Relaxed structures: Zn

In pure Zn, every Zn atom was replaced by Mg or Cd. Each began in the structure of Zn, and the atoms and the lattice relaxed within its symmetry.

Zn (P63/mmc), relaxed in PBE+D3(BJ) (Quantum ESPRESSO):
{"group": "P6_3/mmc", "cell": {"a": 2.595, "c": 4.966}, "sites": [["Zn", "2c", "1/3", "2/3", 0.25]]}

Zn (P63/mmc), relaxed in revTPSS (VASP) (doubtful: it relaxed to a cell whose proportions differ from the given one's by over 8%):
{"group": "P6_3/mmc", "cell": {"a": 2.65, "c": 4.353}, "sites": [["Zn", "2c", "1/3", "2/3", 0.25]]}

Cd (P63/mmc), relaxed in PBE+D3(BJ) (Quantum ESPRESSO):
{"group": "P6_3/mmc", "cell": {"a": 2.968, "c": 5.607}, "sites": [["Cd", "2c", "1/3", "2/3", 0.25]]}

Cd (P63/mmc), relaxed in revTPSS (VASP):
{"group": "P6_3/mmc", "cell": {"a": 2.965, "c": 5.507}, "sites": [["Cd", "2c", "1/3", "2/3", 0.25]]}
